Relaxed structures: NdP5

Films of NdP5 with (001) faces were cut to different thicknesses. Each has the bulk's composition, and bare surfaces. The in-plane lattice was held at the bulk's, and all atoms relaxed.

NdP5 (P21/m), spin-polarized, relaxed in PBEsol (doubtful: this method may have relaxed the cell to another structure than the given one):
{"group": "P2_1/m", "cell": {"a": 4.522, "b": 9.528, "c": 5.511, "beta": 109.64}, "sites": [["Nd", "2e", 0.0956, 0.75, 0.4097], ["P", "2e", 0.2548, 0.75, 0.9484], ["P", "4f", 0.2894, 0.0593, 0.3875], ["P", "4f", 0.3695, 0.0949, 0.0188]]}

The (001) surface of NdP5 (P21/m), 5.2 Å film, spin-polarized, relaxed in PBEsol:
12
Lattice="4.5221 0 0 0 9.5278 0 0 0 17.995" pbc="T T F"
P 1.468 1.259 6.589
P 3.372 2.382 6.611
P 1.468 3.505 6.589
P 0.537 0.649 8.547
P 0.537 4.115 8.547
Nd 4.493 7.146 8.749
Nd 2.699 2.382 9.246
P 2.133 5.413 9.448
P 2.133 8.879 9.448
P 1.201 6.023 11.406
P 3.82 7.146 11.384
P 1.201 8.269 11.406

The (001) surface of NdP5 (P21/m), 10.4 Å film, spin-polarized, relaxed in PBEsol:
24
Lattice="4.5221 0 0 0 9.5278 0 0 0 23.1847" pbc="T T F"
P 1.613 1.25 6.524
P 1.613 3.514 6.524
P 3.504 2.382 6.619
P 0.585 0.643 8.433
P 0.585 4.121 8.433
Nd 4.414 7.146 8.741
Nd 2.913 2.382 9.348
P 2.072 5.341 9.566
P 2.072 8.951 9.566
P 3.925 7.146 11.383
P 1.052 5.666 11.523
P 1.052 8.626 11.523
P 4.287 0.902 11.661
P 4.287 3.862 11.661
P 1.414 2.382 11.802
P 3.268 0.577 13.619
P 3.268 4.187 13.619
Nd 2.427 7.146 13.837
Nd 0.925 2.382 14.444
P 0.233 5.406 14.751
P 0.233 8.885 14.751
P 1.836 7.146 16.566
P 3.727 6.013 16.661
P 3.727 8.278 16.661
